Relaxed structures: Hg3ZrSe2Cl6

One point defect at a time was put into Hg3ZrSe2Cl6: Hg vacancy (site 1 of 2); Hg vacancy (site 2 of 2). The perfect cell has 24 atoms. Its lattice was held, and the atoms relaxed.

Hg3ZrSe2Cl6 (P21/c), relaxed in HSE06+D3 (VASP):
{"group": "P2_1/c", "cell": {"a": 6.631, "b": 7.664, "c": 13.323, "beta": 91.26}, "sites": [["Cl", "4e", 0.1907, 0.6531, 0.943], ["Cl", "4e", 0.3496, 0.0465, 0.6654], ["Cl", "4e", 0.3582, 0.2241, 0.9346], ["Hg", "2a", 0, 0, 0], ["Hg", "4e", 0.005, 0.2163, 0.2581], ["Se", "4e", 0.1787, 0.5285, 0.6689], ["Zr", "2d", 0.5, 0, 0.5]]}

A neutral Hg vacancy (site 1 of 2) in Hg3ZrSe2Cl6 (P21/c), 24-atom cell, spin-polarized, relaxed in HSE06+D3 (VASP):
23
Lattice="6.6313 0 -0.0047 0 7.6643 0 -0.2843 0 13.3195" pbc="T T T"
Zr 3.316 3.832 -0.002
Cl 4.952 2.149 0.743
Cl 4.771 5.661 0.8
Cl 2.23 3.739 2.237
Se 1.313 7.526 2.303
Hg -0.057 5.591 3.185
Hg 0.067 1.797 3.313
Se 5.411 3.681 4.356
Cl 4.02 7.301 4.354
Cl 2.272 2.151 5.869
Cl 1.071 6.55 6.021
Zr 3.174 0 6.657
Hg -0.142 3.832 6.66
Cl 5.276 1.114 7.294
Cl 4.075 5.514 7.446
Cl 2.327 0.363 8.961
Se 0.936 3.983 8.959
Hg 6.28 5.867 10.002
Hg 6.404 2.073 10.129
Se 5.034 0.138 11.012
Cl 4.117 3.925 11.078
Cl 1.576 2.003 12.515
Cl 1.395 5.515 12.572

A neutral Hg vacancy (site 1 of 2) in Hg3ZrSe2Cl6 (P21/c), 24-atom cell, spin-polarized, relaxed in rVV10 (our DFT code):
23
Lattice="6.5495 0 -0.1046 0 7.5825 0 -0.4797 0 13.3631" pbc="T T T"
Zr 3.275 3.791 -0.052
Cl 5.175 2.267 0.502
Cl 4.575 5.789 0.711
Se 1.473 7.335 2.197
Cl 2.378 3.523 2.279
Hg 0.04 5.411 3.115
Hg 0.131 1.621 3.323
Se 5.267 3.539 4.207
Cl 3.882 7.161 4.279
Cl 2.258 2.229 5.841
Cl 0.869 6.567 5.972
Zr 3.035 0 6.629
Hg -0.24 3.791 6.682
Cl 5.201 1.016 7.287
Cl 3.811 5.354 7.417
Cl 2.187 0.422 8.979
Se 0.802 4.044 9.052
Hg 5.939 5.961 9.935
Hg 6.03 2.171 10.144
Cl 3.692 4.059 10.979
Se 4.597 0.248 11.062
Cl 1.495 1.794 12.548
Cl 0.895 5.315 12.756

A neutral Hg vacancy (site 1 of 2) in Hg3ZrSe2Cl6 (P21/c), 24-atom cell, spin-polarized, relaxed in r2SCAN+D3(BJ) (our DFT code):
23
Lattice="6.5658 0 -0.0549 0 7.5422 0 -0.3824 0 13.1738" pbc="T T T"
Zr 3.283 3.771 -0.027
Cl 5.094 2.216 0.619
Cl 4.612 5.705 0.773
Cl 2.282 3.552 2.245
Se 1.373 7.319 2.222
Hg -0.01 5.402 3.096
Hg 0.105 1.646 3.312
Se 5.326 3.539 4.227
Cl 3.959 7.15 4.254
Cl 2.245 2.179 5.769
Cl 0.962 6.48 5.904
Zr 3.092 0 6.559
Hg -0.191 3.771 6.587
Cl 5.221 1.062 7.215
Cl 3.939 5.363 7.35
Cl 2.224 0.392 8.865
Se 0.857 4.003 8.892
Hg 6.078 5.896 9.807
Hg 6.194 2.14 10.023
Se 4.81 0.223 10.896
Cl 3.901 3.99 10.874
Cl 1.572 1.837 12.346
Cl 1.089 5.326 12.5

A neutral Hg vacancy (site 2 of 2) in Hg3ZrSe2Cl6 (P21/c), 24-atom cell, spin-polarized, relaxed in HSE06+D3 (VASP):
23
Lattice="6.6313 0 -0.0047 0 7.6643 0 -0.2843 0 13.3195" pbc="T T T"
Zr 3.265 3.798 0.041
Cl 3.927 6.029 0.932
Cl 5.204 2.671 0.962
Se 1.461 7.43 2.12
Cl 2.071 3.36 2.195
Hg 0.346 5.389 3.084
Se 5.241 4.044 4.314
Cl 4.285 6.987 4.56
Cl 2.34 2.095 5.723
Cl 1.177 6.499 5.891
Hg 6.295 3.995 6.608
Zr 3.185 0.039 6.654
Cl 5.259 1.206 7.345
Cl 4.088 5.603 7.724
Se 0.923 4.05 8.818
Cl 2.136 0.402 8.858
Hg 6.373 6.01 9.861
Hg 6.412 2.169 10.025
Se 5.245 0.223 11.118
Cl 4.07 4.258 11.226
Cl 2.16 1.698 12.366
Cl 0.87 4.863 12.549
Hg -0.086 7.659 13.274

A neutral Hg vacancy (site 2 of 2) in Hg3ZrSe2Cl6 (P21/c), 24-atom cell, spin-polarized, relaxed in rVV10 (our DFT code):
23
Lattice="6.5495 0 -0.1046 0 7.5825 0 -0.4797 0 13.3631" pbc="T T T"
Hg 0.088 0.013 -0.002
Zr 3.223 3.712 -0.003
Cl 5.269 2.67 0.919
Cl 3.902 6.004 0.908
Se 1.475 7.359 2.141
Cl 2.099 3.226 2.181
Hg 0.206 5.347 3.081
Se 5.045 3.883 4.199
Cl 4.056 6.857 4.458
Cl 2.287 2.169 5.665
Cl 0.914 6.543 5.899
Hg 6.228 3.846 6.486
Zr 3.024 0.027 6.636
Cl 5.177 1.1 7.315
Cl 3.846 5.44 7.651
Cl 2.024 0.493 8.873
Se 0.926 4.042 8.867
Hg -0.339 6.073 9.814
Hg 6.125 2.285 10.06
Se 4.873 0.256 11.032
Cl 3.827 4.275 11.196
Cl 2.025 1.565 12.35
Cl 0.602 4.743 12.576

A neutral Hg vacancy (site 2 of 2) in Hg3ZrSe2Cl6 (P21/c), 24-atom cell, spin-polarized, relaxed in r2SCAN+D3(BJ) (our DFT code):
23
Lattice="6.5658 0 -0.0549 0 7.5422 0 -0.3824 0 13.1738" pbc="T T T"
Zr 3.247 3.718 0.022
Cl 5.242 2.62 0.927
Cl 3.944 5.959 0.917
Se 1.41 7.304 2.106
Cl 2.09 3.272 2.18
Hg 0.219 5.3 3.03
Se 5.144 3.852 4.206
Cl 4.157 6.876 4.428
Cl 2.277 2.136 5.647
Cl 1.032 6.439 5.803
Hg 6.267 3.86 6.465
Zr 3.09 0.03 6.555
Cl 5.191 1.146 7.261
Cl 3.969 5.446 7.575
Se 0.924 4.028 8.741
Cl 2.044 0.418 8.767
Hg 6.256 6.004 9.641
Hg 6.265 2.23 9.94
Se 5.036 0.264 10.92
Cl 3.964 4.206 11.054
Cl 2.064 1.606 12.212
Cl 0.754 4.775 12.394
Hg -0.276 0.002 13.146
